Relaxed structures from a DFT study of Ge on Te's site in Sb2Te3 (R-3m)

They can include metastable forms and reference structures, such as a clean host or a free molecule. Learned potentials proposed many of the starting structures, and made any amorphous part.

A periodic cell (GeSb20Te29, charge -2), relaxed in r2SCAN+rVV10:
50
Lattice="10.7161 -3.7122 0 -4.2864 2.4748 -10.3073 0 14.8487 0" pbc="T T T"
Sb 6.424 1.067 -8.55
Sb 4.414 12.458 -8.509
Sb -2.299 16.172 -8.549
Sb 2.12 1.205 -8.287
Sb 4.323 4.935 -8.306
Sb 0.008 4.953 -8.324
Sb -2.159 8.647 -8.313
Sb 2.131 8.696 -8.346
Sb 6.445 8.674 -8.33
Sb 0.036 12.372 -8.296
Te 4.3 0.002 -6.683
Te -2.186 3.707 -6.689
Te 6.418 3.676 -6.687
Te 2.173 11.163 -6.672
Te 6.418 11.191 -6.69
Te -0.05 14.867 -6.685
Te 2.128 3.726 -6.605
Te -0.03 7.437 -6.62
Te 4.263 7.459 -6.618
Te -2.163 11.166 -6.614
Te 4.262 2.446 -3.653
Te 8.597 2.441 -3.706
Te 2.172 6.145 -3.701
Te 6.468 6.175 -3.698
Te 4.306 9.884 -3.713
Te 6.479 -1.258 -3.634
Te 0.01 2.417 -3.625
Te 0.019 9.931 -3.637
Te 8.616 9.901 -3.632
Te 2.129 13.609 -3.632
Sb 6.39 1.236 -2.026
Sb -0.016 4.931 -1.987
Sb 4.303 4.905 -1.982
Sb 8.595 4.96 -2.012
Sb 2.11 8.673 -2.02
Sb 6.425 8.66 -1.992
Sb 4.306 12.407 -2.026
Sb 8.722 -2.564 -1.77
Sb 2 1.141 -1.79
Sb 0.002 12.55 -1.765
Te 4.3 -0.002 -0.009
Te 8.568 0.003 0.001
Te 2.154 3.721 -0.002
Te 6.433 3.708 -0.006
Te 0.004 7.424 -0.004
Te 4.288 7.426 -0.004
Te 8.568 7.413 -0.011
Te 2.149 11.129 -0.015
Te 6.417 11.138 0
Ge -0.003 14.848 -0.004

A periodic cell (GeSb20Te29, charge -2), relaxed in r2SCAN+rVV10:
50
Lattice="10.7161 -3.7122 0 -4.2864 2.4748 -10.3073 0 14.8487 0" pbc="T T T"
Te 6.426 -1.23 -10.264
Te 0.007 2.464 -10.283
Te 4.277 2.461 -10.3
Te 2.135 6.129 -10.289
Te -2.144 6.179 -10.291
Te 6.439 6.203 -10.278
Te 0.004 9.885 -10.29
Te 4.295 9.889 -10.293
Te -2.126 13.628 -10.259
Te 2.165 13.613 -10.269
Sb 4.304 4.937 -8.368
Sb 2.178 8.553 -8.374
Sb 0.045 12.4 -8.352
Sb -2.185 16.138 -8.402
Sb 2.121 1.226 -8.285
Sb 6.399 1.229 -8.334
Sb 0.001 4.886 -8.334
Sb -2.122 8.661 -8.284
Sb 6.507 8.743 -8.294
Sb 4.271 12.371 -8.292
Te 4.275 0.017 -6.578
Te -2.177 3.718 -6.594
Te 2.131 3.723 -6.62
Te 6.404 3.723 -6.613
Te -0.012 7.422 -6.621
Te 4.286 7.413 -6.636
Te -2.147 11.142 -6.607
Te 2.132 11.123 -6.641
Te -0.015 14.868 -6.622
Te 6.427 11.227 -6.537
Ge 6.432 -1.286 -3.916
Te 4.281 2.428 -3.711
Te 8.61 2.433 -3.69
Te 0.008 2.48 -3.675
Te 4.331 9.883 -3.678
Te 8.587 9.869 -3.678
Te 2.163 13.6 -3.696
Te 2.178 6.196 -3.611
Te 6.449 6.175 -3.631
Te 0.013 9.9 -3.623
Sb 8.375 -2.347 -2.25
Sb 6.426 0.992 -2.279
Sb 4.461 12.481 -2.234
Sb 2.109 1.232 -1.95
Sb 4.299 4.926 -1.946
Sb 8.549 4.927 -1.928
Sb -0.025 4.959 -1.906
Sb 2.166 8.704 -1.923
Sb 6.439 8.69 -1.916
Sb 0.011 12.396 -1.936

A periodic cell (GeSb20Te29), relaxed in r2SCAN+rVV10:
50
Lattice="10.7161 -3.7122 0 -4.2864 2.4748 -10.3073 0 14.8487 0" pbc="T T T"
Te 0.008 2.469 -10.286
Te -2.131 6.198 -10.298
Te 6.429 6.223 -10.275
Te -2.15 13.64 -10.281
Te 2.141 13.629 -10.278
Sb 6.385 1.235 -8.359
Sb 4.281 4.907 -8.376
Sb 2.15 8.544 -8.371
Sb 0.037 12.412 -8.363
Sb -2.202 16.143 -8.403
Sb 2.091 1.215 -8.253
Sb -0.041 4.873 -8.308
Sb -2.152 8.656 -8.252
Sb 4.232 12.385 -8.294
Sb 6.475 8.739 -8.239
Te 4.303 0.004 -6.558
Te -2.2 3.717 -6.584
Te 2.128 3.698 -6.606
Te 6.396 3.702 -6.621
Te -0.032 7.403 -6.619
Te 4.267 7.403 -6.639
Te 2.105 11.147 -6.64
Te -2.163 11.181 -6.582
Te -0.02 14.869 -6.6
Te 6.391 11.302 -6.513
Ge 6.449 -1.302 -3.972
Te 4.322 2.437 -3.739
Te 8.607 2.448 -3.71
Te 0.049 2.466 -3.72
Te 0.003 9.894 -3.658
Te 4.318 9.909 -3.71
Te 8.583 9.866 -3.742
Te 2.178 13.595 -3.748
Te 2.163 6.201 -3.622
Te 6.444 6.222 -3.646
Sb 8.455 -2.406 -2.366
Sb 6.435 1.033 -2.344
Sb 4.467 12.469 -2.293
Sb 4.314 4.968 -1.964
Sb 2.173 8.708 -1.961
Sb 0.053 12.365 -1.981
Sb 2.142 1.218 -1.948
Sb -0.029 4.972 -1.89
Sb 8.545 4.956 -1.938
Sb 6.439 8.696 -1.905
Te 0 0.008 -0.005
Te 8.58 -0.014 -0.002
Te 6.421 3.658 -0.008
Te 4.287 7.426 -0.001
Te 8.571 7.418 -0.007

A periodic cell (GeSb20Te29, charge -1, atomic moments summing to 0.6 μB), relaxed in r2SCAN+rVV10:
50
Lattice="10.7161 -3.7122 0 -4.2864 2.4748 -10.3073 0 14.8487 0" pbc="T T T"
Te 6.434 -1.229 -10.277
Te 0.013 2.467 -10.283
Te 4.29 2.464 -10.303
Te 2.141 6.14 -10.296
Te -2.133 6.19 -10.292
Te 6.439 6.217 -10.273
Te 0.009 9.899 -10.293
Te 4.299 9.895 -10.294
Te -2.134 13.635 -10.259
Te 2.159 13.619 -10.267
Sb 4.299 4.926 -8.372
Sb 2.174 8.561 -8.358
Sb 0.047 12.41 -8.356
Sb -2.189 16.14 -8.393
Sb 2.107 1.222 -8.261
Sb 6.403 1.235 -8.334
Sb -0.012 4.883 -8.326
Sb -2.129 8.657 -8.262
Sb 6.492 8.736 -8.257
Sb 4.255 12.375 -8.294
Te 4.292 0.015 -6.571
Te -2.184 3.72 -6.584
Te 2.135 3.717 -6.612
Te 6.406 3.718 -6.614
Te -0.011 7.417 -6.615
Te 4.279 7.409 -6.626
Te 2.125 11.137 -6.631
Te -2.148 11.16 -6.594
Te -0.013 14.87 -6.603
Te 6.418 11.26 -6.525
Ge 6.454 -1.274 -3.917
Te 4.306 2.442 -3.711
Te 8.605 2.45 -3.686
Te 0.032 2.472 -3.687
Te 4.329 9.89 -3.687
Te 8.598 9.876 -3.7
Te 2.178 13.595 -3.714
Te 2.176 6.205 -3.618
Te 6.445 6.197 -3.636
Te 0.013 9.903 -3.64
Sb 8.425 -2.38 -2.303
Sb 6.432 1.028 -2.285
Sb 4.475 12.473 -2.27
Sb 4.306 4.951 -1.95
Sb 0.041 12.379 -1.952
Sb 2.135 1.228 -1.938
Sb 8.555 4.947 -1.929
Sb -0.021 4.969 -1.895
Sb 2.172 8.707 -1.936
Sb 6.451 8.689 -1.904

A periodic cell (GeSb38Te56), relaxed in r2SCAN+rVV10:
95
Lattice="-4.2864 9.8991 -10.3073 -15.0026 3.7122 0 -4.2864 12.3739 10.3073" pbc="T T T"
Sb -17.169 12.374 -8.266
Sb -12.931 12.4 -8.314
Sb -8.612 12.372 -8.345
Te -15.005 11.133 -6.668
Te -6.411 11.132 -6.66
Te -10.732 11.152 -6.675
Te -8.577 14.84 -6.701
Te -12.852 14.86 -6.67
Te -4.292 7.472 -6.639
Te -17.195 14.812 -6.582
Ge -4.197 9.94 -3.821
Te -10.712 6.191 -3.653
Te -6.408 6.2 -3.7
Te -17.131 9.908 -3.68
Te -8.562 9.933 -3.699
Te -14.975 13.613 -3.685
Te -6.43 13.608 -3.688
Te -17.124 17.329 -3.706
Te -12.809 9.901 -3.631
Te -10.69 13.598 -3.612
Te -12.883 17.306 -3.624
Te -8.568 17.316 -3.639
Sb -6.282 8.75 -2.386
Sb -17.208 12.455 -2.295
Sb -19.247 15.998 -2.326
Sb -12.87 4.953 -1.973
Sb -10.709 8.643 -1.958
Sb -10.699 16.109 -1.956
Sb -12.838 19.812 -1.953
Sb -17.146 19.859 -1.959
Sb -8.592 4.94 -1.948
Sb -4.255 4.958 -1.902
Sb -14.969 8.678 -1.942
Sb -12.814 12.376 -1.935
Sb -8.535 12.385 -1.904
Sb -14.989 16.091 -1.91
Sb -6.402 16.119 -1.939
Sb -8.563 19.803 -1.945
Te -10.699 3.707 -0.039
Te -6.409 3.698 -0.017
Te -2.131 3.712 -0.026
Te -12.852 7.446 -0.038
Te -8.555 7.434 0.017
Te -4.279 7.43 0.026
Te -6.433 11.144 0.041
Te -15.016 11.151 0.007
Te -10.714 11.16 -0.001
Te -17.15 14.844 0.026
Te -12.859 14.852 -0.004
Te -8.574 14.864 0.005
Te -19.285 18.536 -0.011
Te -14.998 18.561 -0.009
Te -10.71 18.565 -0.01
Te -21.432 22.266 -0.034
Te -17.143 22.269 -0.032
Te -12.854 22.282 -0.027
Sb -6.363 6.219 1.874
Sb -17.18 9.918 1.886
Sb -12.936 9.906 1.934
Sb -8.53 9.922 1.93
Sb -15.064 13.619 1.895
Sb -6.439 13.552 1.89
Sb -17.161 17.265 1.885
Sb -19.317 20.94 1.889
Sb -10.731 21.036 1.945
Sb -14.998 6.175 2.019
Sb -10.619 6.273 1.961
Sb -4.283 9.899 1.98
Sb -10.757 13.564 2.004
Sb -12.891 17.322 1.967
Sb -8.583 17.276 1.994
Sb -15.062 21.027 1.961
Te -15.003 8.657 3.64
Te -10.703 8.658 3.65
Te -6.415 8.658 3.637
Te -17.137 12.361 3.632
Te -12.865 12.351 3.645
Te -8.566 12.366 3.632
Te -19.281 16.094 3.626
Te -15.006 16.092 3.628
Te -6.423 16.098 3.627
Te -17.155 19.81 3.613
Te -12.862 19.817 3.625
Te -10.715 16.093 3.655
Te -10.722 11.136 6.659
Te -6.433 11.134 6.661
Te -15.007 11.151 6.659
Te -17.151 14.855 6.658
Te -12.854 14.89 6.659
Te -8.551 14.882 6.673
Te -19.282 18.582 6.665
Sb -10.689 13.628 8.327
Sb -15.002 13.64 8.359
Sb -6.413 13.606 8.357
Te -19.268 16.088 10.291

A periodic cell (GeSb38Te56, charge -1, atomic moments summing to 0.6 μB), relaxed in r2SCAN+rVV10:
95
Lattice="-4.2864 9.8991 -10.3073 -15.0026 3.7122 0 -4.2864 12.3739 10.3073" pbc="T T T"
Sb -17.141 12.379 -8.292
Sb -12.909 12.382 -8.312
Sb -8.585 12.367 -8.318
Te -15.004 11.125 -6.663
Te -10.725 11.14 -6.66
Te -8.578 14.848 -6.672
Te -12.849 14.862 -6.659
Te -4.288 7.462 -6.622
Te -6.402 11.128 -6.633
Te -17.162 14.836 -6.615
Ge -4.252 9.922 -3.846
Te -6.412 6.203 -3.676
Te -17.152 9.91 -3.682
Te -8.568 9.926 -3.682
Te -15.001 13.62 -3.686
Te -6.437 13.603 -3.687
Te -17.135 17.319 -3.687
Te -10.712 6.199 -3.633
Te -12.837 9.904 -3.627
Te -10.713 13.605 -3.616
Te -12.877 17.319 -3.628
Te -8.565 17.324 -3.631
Sb -6.26 8.772 -2.297
Sb -17.272 12.471 -2.275
Sb -19.271 15.935 -2.282
Sb -12.858 4.971 -1.952
Sb -10.711 16.107 -1.956
Sb -12.846 19.812 -1.954
Sb -8.558 4.97 -1.941
Sb -4.264 4.972 -1.92
Sb -14.985 8.694 -1.939
Sb -10.688 8.667 -1.95
Sb -12.857 12.376 -1.941
Sb -8.547 12.39 -1.924
Sb -15.008 16.083 -1.93
Sb -6.401 16.096 -1.946
Sb -17.157 19.818 -1.95
Sb -8.561 19.808 -1.942
Te -14.998 3.718 0.006
Te -10.711 3.714 -0.009
Te -6.415 3.701 0
Te -2.142 3.713 -0.007
Te -12.86 7.443 -0.011
Te -8.559 7.438 0.018
Te -4.287 7.431 0.018
Te -6.435 11.139 0.022
Te -15.024 11.153 0.013
Te -10.721 11.158 0
Te -17.153 14.844 0.014
Te -12.865 14.854 0.002
Te -8.576 14.867 0.007
Te -19.287 18.531 -0.002
Te -15.001 18.559 -0.003
Te -10.716 18.568 0.006
Te -21.433 22.267 -0.008
Te -17.143 22.273 -0.006
Te -12.856 22.276 -0.002
Sb -6.397 6.208 1.91
Sb -17.18 9.915 1.917
Sb -12.935 9.928 1.938
Sb -8.561 9.912 1.943
Sb -15.062 13.613 1.918
Sb -6.442 13.56 1.911
Sb -17.173 17.267 1.906
Sb -19.308 20.936 1.907
Sb -14.985 6.186 2.01
Sb -10.644 6.257 1.955
Sb -4.305 9.889 1.956
Sb -10.747 13.59 2.001
Sb -12.888 17.317 1.977
Sb -8.575 17.314 2.003
Sb -15.043 21.021 1.976
Sb -10.717 21.038 1.972
Te -10.712 8.671 3.646
Te -6.425 8.664 3.643
Te -17.156 12.37 3.639
Te -8.571 12.374 3.646
Te -19.296 16.079 3.634
Te -15.017 16.082 3.638
Te -6.426 16.084 3.641
Te -17.154 19.792 3.633
Te -12.866 19.802 3.647
Te -15.006 8.669 3.652
Te -12.868 12.375 3.656
Te -10.719 16.091 3.663
Te -10.723 11.13 6.67
Te -6.426 11.141 6.666
Te -15.004 11.151 6.667
Te -17.146 14.86 6.674
Te -12.856 14.874 6.675
Te -8.564 14.871 6.678
Te -19.288 18.587 6.676
Sb -10.697 13.617 8.345
Sb -14.994 13.641 8.363
Sb -6.415 13.619 8.359

A periodic cell (GeSb38Te56, charge -2), relaxed in r2SCAN+rVV10:
95
Lattice="-4.2864 9.8991 -10.3073 -15.0026 3.7122 0 -4.2864 12.3739 10.3073" pbc="T T T"
Te -4.289 9.904 -10.289
Sb -17.114 12.393 -8.274
Sb -12.882 12.374 -8.293
Sb -8.56 12.372 -8.282
Te -4.291 7.451 -6.574
Te -15.001 11.133 -6.617
Te -10.726 11.137 -6.606
Te -6.414 11.125 -6.573
Te -17.151 14.851 -6.587
Te -12.847 14.858 -6.624
Te -8.574 14.854 -6.62
Ge -4.298 9.898 -3.93
Te -10.706 6.198 -3.659
Te -6.406 6.195 -3.703
Te -17.163 9.91 -3.713
Te -12.849 9.905 -3.659
Te -8.559 9.918 -3.702
Te -15.028 13.625 -3.721
Te -10.732 13.609 -3.656
Te -6.435 13.591 -3.711
Te -17.143 17.294 -3.723
Te -12.867 17.319 -3.668
Te -8.563 17.317 -3.661
Sb -6.237 8.78 -2.26
Sb -17.348 12.488 -2.278
Sb -19.297 15.861 -2.272
Sb -12.854 4.975 -1.955
Sb -8.539 4.986 -1.951
Sb -15.008 8.701 -1.959
Sb -10.676 8.671 -1.954
Sb -12.899 12.375 -1.967
Sb -8.563 12.381 -1.953
Sb -15.037 16.066 -1.97
Sb -10.728 16.093 -1.969
Sb -6.416 16.072 -1.959
Sb -17.172 19.771 -1.976
Sb -12.859 19.797 -1.966
Sb -8.564 19.802 -1.953
Sb -4.274 4.971 -1.949
Te -10.716 3.717 0.008
Te -6.418 3.708 0.005
Te -2.143 3.714 0.01
Te -12.866 7.438 0.008
Te -8.561 7.436 0.03
Te -4.286 7.437 0.014
Te -15.02 11.149 0.028
Te -6.429 11.131 0.006
Te -10.722 11.152 0.003
Te -17.157 14.843 0.017
Te -12.869 14.853 0.009
Te -8.577 14.853 0.009
Te -19.29 18.538 0.019
Te -15.006 18.554 0.006
Te -10.716 18.565 0.017
Te -21.437 22.271 0.008
Te -17.145 22.265 -0.001
Te -12.857 22.272 0.011
Sb -6.41 6.208 1.944
Sb -17.175 9.924 1.942
Sb -15.054 13.617 1.941
Sb -6.435 13.564 1.932
Sb -17.168 17.276 1.936
Sb -19.295 20.933 1.923
Sb -14.965 6.195 2.039
Sb -10.649 6.259 1.969
Sb -12.93 9.948 1.951
Sb -8.574 9.905 1.962
Sb -4.31 9.892 1.968
Sb -10.734 13.604 2.015
Sb -12.877 17.318 1.997
Sb -8.561 17.334 2.026
Sb -15.025 21.022 1.999
Sb -10.703 21.043 2.008
Te -15.009 8.674 3.698
Te -10.711 8.68 3.68
Te -6.431 8.66 3.683
Te -17.161 12.376 3.681
Te -12.873 12.382 3.696
Te -8.575 12.376 3.688
Te -19.3 16.081 3.678
Te -15.02 16.084 3.684
Te -10.724 16.086 3.704
Te -6.431 16.071 3.683
Te -17.156 19.79 3.683
Te -12.873 19.796 3.7
Te -15.004 11.136 6.637
Te -10.723 11.122 6.639
Te -6.423 11.141 6.641
Te -17.142 14.86 6.644
Te -12.855 14.865 6.649
Te -8.565 14.86 6.644
Te -19.287 18.585 6.648
Sb -10.71 13.607 8.339
Sb -14.998 13.633 8.355
Sb -6.425 13.618 8.352

A periodic cell (GeSb20Te29), relaxed in HSE06:
50
Lattice="10.7161 -3.7122 0 -4.2864 2.4748 -10.3073 0 14.8487 0" pbc="T T T"
Te -0.003 2.472 -10.255
Te 4.312 2.471 -10.284
Te -2.13 6.197 -10.301
Te 2.134 6.159 -10.303
Te 6.419 6.217 -10.286
Te -2.176 13.634 -10.277
Te 2.138 13.611 -10.26
Sb 6.381 1.25 -8.38
Sb 4.291 4.899 -8.391
Sb 2.165 8.523 -8.379
Sb 0.074 12.427 -8.38
Sb -2.206 16.159 -8.44
Sb -0.048 4.86 -8.317
Sb 4.211 12.38 -8.284
Sb 2.079 1.213 -8.237
Sb -2.14 8.645 -8.241
Sb 6.488 8.718 -8.232
Te 6.414 3.705 -6.654
Te 4.249 7.403 -6.664
Te 2.108 11.179 -6.662
Te 4.317 0.006 -6.585
Te -2.18 3.709 -6.621
Te 2.126 3.685 -6.642
Te -0.021 7.418 -6.642
Te -2.168 11.166 -6.612
Te 6.387 11.27 -6.558
Te 0.001 14.855 -6.627
Ge 6.458 -1.294 -3.949
Te 4.322 2.441 -3.713
Te 0.057 2.451 -3.698
Te 8.594 2.451 -3.676
Te 4.295 9.913 -3.687
Te 8.585 9.883 -3.713
Te 2.19 13.596 -3.715
Te 2.143 6.207 -3.595
Te 6.432 6.224 -3.616
Te -0.011 9.905 -3.636
Sb 8.497 -2.426 -2.404
Sb 6.429 1.068 -2.377
Sb 4.455 12.448 -2.333
Sb 4.301 5.005 -1.96
Sb 2.162 8.708 -1.96
Sb 0.073 12.334 -1.963
Sb 2.138 1.208 -1.905
Sb 8.524 4.969 -1.915
Sb 6.437 8.685 -1.872
Sb -0.049 4.974 -1.842
Te 0.015 0.01 0
Te 4.287 7.436 -0.028
Te 8.568 7.428 -0.026

A periodic cell (GeSb20Te29, charge -1, net moment 1 μB), relaxed in HSE06:
50
Lattice="10.7161 -3.7122 0 -4.2864 2.4748 -10.3073 0 14.8487 0" pbc="T T T"
Te -4.266 2.48 -10.281
Te 0 2.475 -10.26
Te 4.303 2.469 -10.286
Te -2.134 6.19 -10.299
Te 2.138 6.161 -10.282
Te 6.433 6.207 -10.283
Te -2.146 13.629 -10.259
Te 2.158 13.611 -10.255
Sb 6.397 1.239 -8.354
Sb 4.299 4.917 -8.383
Sb 2.175 8.536 -8.365
Sb 0.077 12.42 -8.365
Sb -2.194 16.153 -8.421
Sb 2.107 1.214 -8.256
Sb -0.024 4.867 -8.333
Sb -2.128 8.658 -8.253
Sb 6.508 8.731 -8.269
Sb 4.242 12.376 -8.293
Te 4.264 7.404 -6.663
Te 2.13 11.158 -6.66
Te 4.31 0.014 -6.588
Te -2.183 3.713 -6.616
Te 2.127 3.702 -6.648
Te 6.41 3.707 -6.646
Te -0.021 7.42 -6.644
Te -2.148 11.158 -6.622
Te 6.415 11.229 -6.579
Te 0.007 14.861 -6.634
Ge 6.456 -1.263 -3.92
Te 4.314 2.437 -3.687
Te 8.598 2.436 -3.657
Te 0.027 2.467 -3.66
Te 4.326 9.914 -3.651
Te 8.595 9.893 -3.668
Te 2.192 13.603 -3.684
Te 2.165 6.203 -3.579
Te 6.447 6.207 -3.596
Te 0.012 9.907 -3.604
Sb 8.443 -2.38 -2.305
Sb 6.427 1.042 -2.288
Sb 4.468 12.475 -2.274
Sb 2.134 1.232 -1.917
Sb 8.55 4.949 -1.917
Sb -0.033 4.969 -1.865
Sb 4.301 4.968 -1.947
Sb 2.173 8.705 -1.93
Sb 6.449 8.69 -1.881
Sb 0.048 12.369 -1.944
Te 4.295 7.429 0
Te 8.58 7.425 -0.001

A periodic cell (GeSb20Te29, charge -2), relaxed in HSE06:
50
Lattice="10.7161 -3.7122 0 -4.2864 2.4748 -10.3073 0 14.8487 0" pbc="T T T"
Te 6.438 -1.236 -10.266
Te -0.004 2.469 -10.272
Te 4.287 2.462 -10.294
Te 2.135 6.148 -10.284
Te -2.147 6.179 -10.299
Te 6.436 6.203 -10.279
Te 0.005 9.888 -10.295
Te 4.296 9.891 -10.293
Te -2.134 13.619 -10.254
Te 2.166 13.603 -10.263
Sb 6.4 1.223 -8.351
Sb 4.303 4.933 -8.378
Sb 2.176 8.542 -8.378
Sb 0.06 12.406 -8.359
Sb -2.184 16.143 -8.418
Sb 2.122 1.215 -8.295
Sb -0.004 4.879 -8.346
Sb -2.121 8.659 -8.286
Sb 6.513 8.742 -8.302
Sb 4.266 12.375 -8.297
Te 2.127 3.711 -6.658
Te 6.404 3.708 -6.65
Te -0.019 7.418 -6.656
Te 4.277 7.406 -6.673
Te 2.14 11.13 -6.674
Te -0.001 14.865 -6.656
Te 4.285 0.017 -6.606
Te -2.176 3.712 -6.628
Te -2.143 11.145 -6.643
Te 6.427 11.211 -6.586
Ge 6.436 -1.27 -3.917
Te 4.277 2.424 -3.678
Te 8.597 2.418 -3.655
Te 2.178 13.609 -3.664
Te -0.012 2.48 -3.641
Te 2.174 6.195 -3.57
Te 6.447 6.178 -3.59
Te 0.014 9.904 -3.582
Te 4.337 9.898 -3.638
Te 8.582 9.882 -3.646
Sb 6.418 0.99 -2.256
Sb 8.366 -2.343 -2.229
Sb 4.475 12.494 -2.22
Sb 2.105 1.236 -1.942
Sb 4.295 4.928 -1.944
Sb 8.549 4.926 -1.921
Sb -0.03 4.962 -1.895
Sb 2.168 8.704 -1.918
Sb 6.442 8.696 -1.905
Sb 0.015 12.402 -1.935

A periodic cell (GeSb20Te29), relaxed in DD-RSH-CAM:
50
Lattice="10.7161 -3.7122 0 -4.2864 2.4748 -10.3073 0 14.8487 0" pbc="T T T"
Te 0.007 2.469 -10.282
Te 4.299 2.465 -10.306
Te -2.131 6.198 -10.296
Te 6.427 6.22 -10.278
Te -2.158 13.638 -10.277
Te 2.139 13.626 -10.275
Sb 6.387 1.237 -8.363
Sb 4.286 4.907 -8.378
Sb 2.157 8.543 -8.372
Sb 0.045 12.413 -8.366
Sb -2.198 16.145 -8.413
Sb -0.038 4.874 -8.312
Sb -2.149 8.652 -8.25
Sb 4.225 12.381 -8.292
Sb 2.09 1.217 -8.249
Sb 6.476 8.727 -8.238
Te 4.307 0.005 -6.562
Te -2.19 3.714 -6.593
Te 2.129 3.698 -6.609
Te 6.403 3.701 -6.626
Te -0.026 7.406 -6.619
Te 4.263 7.399 -6.639
Te 2.104 11.149 -6.638
Te -2.16 11.175 -6.585
Te -0.017 14.864 -6.601
Te 6.396 11.292 -6.525
Ge 6.452 -1.295 -3.966
Te 4.319 2.443 -3.738
Te 0.045 2.467 -3.719
Te 8.601 2.451 -3.706
Te -0.002 9.898 -3.661
Te 4.31 9.905 -3.707
Te 8.582 9.871 -3.739
Te 2.177 13.597 -3.743
Te 2.16 6.207 -3.626
Te 6.437 6.218 -3.646
Sb 8.466 -2.414 -2.369
Sb 6.431 1.049 -2.347
Sb 4.459 12.461 -2.301
Sb 4.309 4.975 -1.961
Sb 2.168 8.709 -1.96
Sb 0.054 12.36 -1.978
Sb 2.139 1.219 -1.94
Sb -0.03 4.975 -1.883
Sb 8.54 4.959 -1.933
Sb 6.44 8.691 -1.9
Te 0.002 0.008 0
Te 6.421 3.665 -0.003
Te 4.288 7.427 -0.006
Te 8.572 7.419 -0.011

A periodic cell (GeSb20Te29, charge -1, net moment 1 μB), relaxed in DD-RSH-CAM:
50
Lattice="10.7161 -3.7122 0 -4.2864 2.4748 -10.3073 0 14.8487 0" pbc="T T T"
Te 6.437 -1.229 -10.28
Te 0.007 2.471 -10.273
Te 4.296 2.468 -10.295
Te 2.138 6.146 -10.292
Te -2.133 6.191 -10.295
Te 6.438 6.214 -10.275
Te 0.008 9.9 -10.297
Te 4.296 9.895 -10.3
Te -2.135 13.632 -10.259
Te 2.159 13.616 -10.263
Sb 4.295 4.92 -8.372
Sb 2.167 8.553 -8.357
Sb 0.054 12.41 -8.356
Sb -2.192 16.141 -8.4
Sb 2.119 1.218 -8.261
Sb 6.398 1.23 -8.34
Sb -0.013 4.88 -8.326
Sb -2.129 8.66 -8.258
Sb 6.501 8.734 -8.259
Sb 4.255 12.382 -8.294
Te 4.3 0.011 -6.553
Te -2.184 3.717 -6.587
Te 2.129 3.706 -6.612
Te 6.407 3.709 -6.617
Te -0.023 7.411 -6.616
Te 4.277 7.41 -6.637
Te 2.13 11.142 -6.635
Te -2.147 11.158 -6.589
Te -0.003 14.87 -6.609
Te 6.414 11.25 -6.537
Ge 6.451 -1.267 -3.934
Te 4.302 2.436 -3.715
Te 8.608 2.442 -3.693
Te 0.03 2.48 -3.693
Te 4.337 9.903 -3.691
Te 8.589 9.878 -3.702
Te 2.188 13.604 -3.72
Te 2.168 6.199 -3.604
Te 6.454 6.205 -3.629
Te 0.013 9.904 -3.628
Sb 8.429 -2.376 -2.299
Sb 6.432 1.034 -2.28
Sb 4.471 12.474 -2.264
Sb 4.31 4.956 -1.953
Sb 0.046 12.384 -1.954
Sb 2.13 1.228 -1.934
Sb 8.551 4.94 -1.928
Sb -0.03 4.967 -1.886
Sb 2.179 8.709 -1.938
Sb 6.444 8.691 -1.898

A periodic cell (GeSb20Te29, charge -2), relaxed in DD-RSH-CAM:
50
Lattice="10.7161 -3.7122 0 -4.2864 2.4748 -10.3073 0 14.8487 0" pbc="T T T"
Te 6.43 -1.231 -10.268
Te 0 2.469 -10.275
Te 4.283 2.461 -10.296
Te 2.134 6.138 -10.288
Te -2.145 6.179 -10.298
Te 6.439 6.205 -10.278
Te 0.005 9.886 -10.294
Te 4.297 9.888 -10.294
Te -2.126 13.624 -10.259
Te 2.167 13.608 -10.266
Sb 4.303 4.935 -8.369
Sb 2.174 8.547 -8.372
Sb 0.056 12.405 -8.351
Sb -2.183 16.141 -8.409
Sb 2.125 1.217 -8.286
Sb 6.401 1.224 -8.342
Sb -0.005 4.883 -8.334
Sb -2.124 8.659 -8.279
Sb 6.51 8.743 -8.292
Sb 4.267 12.376 -8.291
Te 4.287 0.017 -6.568
Te -2.181 3.709 -6.591
Te 2.128 3.714 -6.625
Te 6.399 3.708 -6.615
Te -0.019 7.419 -6.623
Te 4.279 7.411 -6.641
Te -2.144 11.147 -6.61
Te 2.137 11.125 -6.642
Te 6.427 11.223 -6.55
Te -0.009 14.869 -6.623
Ge 6.436 -1.272 -3.942
Te 4.276 2.425 -3.714
Te 8.603 2.418 -3.689
Te -0.007 2.481 -3.673
Te 4.339 9.89 -3.672
Te 8.584 9.876 -3.681
Te 2.174 13.606 -3.697
Te 2.176 6.194 -3.601
Te 6.449 6.178 -3.621
Te 0.015 9.904 -3.613
Sb 6.418 0.992 -2.267
Sb 8.368 -2.346 -2.241
Sb 4.471 12.49 -2.228
Sb 2.107 1.235 -1.951
Sb 4.296 4.927 -1.951
Sb 8.551 4.924 -1.93
Sb -0.027 4.961 -1.903
Sb 2.168 8.702 -1.926
Sb 6.442 8.693 -1.914
Sb 0.014 12.401 -1.942
